Computed properties of MgCdGe2O4 (P4mm)

MgCdGe2O4 was derived from MgZnO2 (P4/mmm; itself made from MgO by substitution) by making a 1 + 1 superlattice of Mg and Cd (001) planes, then rearranging the Mg and Zn atoms into a pattern of space group P4mm, then replacing Zn by Ge.

The geometry is from LDA (VASP, 520 eV cutoff) under symmetry constraints.

Computing times, on virtual CPUs of a shared server
Method | k-points | One run
LDA (VASP) | 11×11×4 | 4.2 min on 1 CPU
One run is the wall time to compute the 8-atom cell from scratch, at fixed geometry with those k-points, plus any analysis of its bands, orbitals and charges, which differs between methods.

The cell's proportions changed by 25% as it relaxed. A machine-learned potential finds that this structure, once disturbed, distorts and gains at least 142 meV per atom.

Property | LDA
Band gap (eV) | 0.54
Formation energy (eV/atom) | −1.595
Volume per atom (Å³) | 12.15
Harmonic-mean electron mass (m_e) | 0.825

In LDA the gap is indirect; the valence edge is mainly O p and Ge s; the conduction edge is mainly Ge p and O p. The machine-learned potential MACE-MPA-0 has no result, as it relaxes the parent to another structure.

data_MgCdGe2O4
_symmetry_space_group_name_H-M 'P4mm'
_symmetry_Int_Tables_number 99
_cell_length_a 3.03
_cell_length_b 3.03
_cell_length_c 10.586
_cell_angle_alpha 90
_cell_angle_beta 90
_cell_angle_gamma 90
loop_
_atom_site_label
_atom_site_fract_x
_atom_site_fract_y
_atom_site_fract_z
O1 0 0 0.1881
O2 0 0 0.8132
O3 0.5 0.5 0.971
O4 0.5 0.5 0.4581
Cd1 0.5 0.5 0.2464
Ge1 0.5 0.5 0.7884
Mg1 0 0 0.0019
Ge2 0 0 0.533

Mg has 6 O at 1.97 to 2.17 Å; Cd has 5 O at 2.23 to 2.24 Å.